Relaxed structures: InF3

In InF3, one In atom in 8 was replaced by Ga, Cd or Sn. All runs used one cell of 32 atoms, in which the atoms and the lattice relaxed.

InF3 (R-3c), relaxed in PBE (VASP):
{"group": "R-3c", "cell": {"a": 5.544, "c": 14.624}, "sites": [["F", "18e", 0, 0.3875, 0.75], ["In", "6b", 0, 0, 0]]}

InF3 (R-3c), relaxed in MS2 (VASP):
{"group": "R-3c", "cell": {"a": 5.336, "c": 14.629}, "sites": [["F", "18e", 0, 0.3701, 0.25], ["In", "6b", 0, 0, 0]]}

Ga substituting for In in InF3 (R-3c), 1 in 8, relaxed in PBE (VASP):
{"group": "R-3", "cell": {"a": 10.94, "c": 14.475}, "sites": [["F", "18f", 0.0053, 0.8127, 0.7459], ["F", "18f", 0.0087, 0.6954, 0.2422], ["F", "18f", 0.0185, 0.853, 0.4156], ["F", "18f", 0.0372, 0.1601, 0.9227], ["Ga", "3a", 0, 0, 0], ["In", "3b", 0, 0, 0.5], ["In", "9d", 0, 0.5, 0.5], ["In", "9e", 0, 0.5, 0]]}

Cd substituting for In in InF3 (R-3c), 1 in 8, spin-polarized, relaxed in PBE (VASP):
{"group": "R-3", "cell": {"a": 11.066, "c": 14.689}, "sites": [["Cd", "3a", 0, 0, 0], ["F", "18f", 0.001, 0.1934, 0.2495], ["F", "18f", 0.0021, 0.3086, 0.7481], ["F", "18f", 0.0193, 0.1693, 0.9135], ["F", "18f", 0.0277, 0.8608, 0.4169], ["In", "3b", 0, 0, 0.5], ["In", "9d", 0, 0.5, 0.5], ["In", "9e", 0, 0.5, 0]]}

Sn substituting for In in InF3 (R-3c), 1 in 8, spin-polarized, relaxed in PBE (VASP) (doubtful):
{"group": "R-3", "cell": {"a": 11.182, "c": 14.676}, "sites": [["F", "18f", 0.0009, 0.197, 0.249], ["F", "18f", 0.0019, 0.3046, 0.7486], ["F", "18f", 0.0269, 0.1645, 0.9171], ["F", "18f", 0.0306, 0.8637, 0.4169], ["In", "3b", 0, 0, 0.5], ["In", "9d", 0, 0.5, 0.5], ["In", "9e", 0, 0.5, 0], ["Sn", "3a", 0, 0, 0]]}

Sn substituting for In in InF3 (R-3c), 1 in 8, spin-polarized, relaxed in MS2 (VASP):
{"group": "R-3", "cell": {"a": 10.878, "c": 14.581}, "sites": [["F", "18f", 0.0012, 0.1912, 0.2486], ["F", "18f", 0.0023, 0.3108, 0.7484], ["F", "18f", 0.021, 0.1638, 0.9175], ["F", "18f", 0.0248, 0.8578, 0.4169], ["In", "3b", 0, 0, 0.5], ["In", "9d", 0, 0.5, 0.5], ["In", "9e", 0, 0.5, 0], ["Sn", "3a", 0, 0, 0]]}
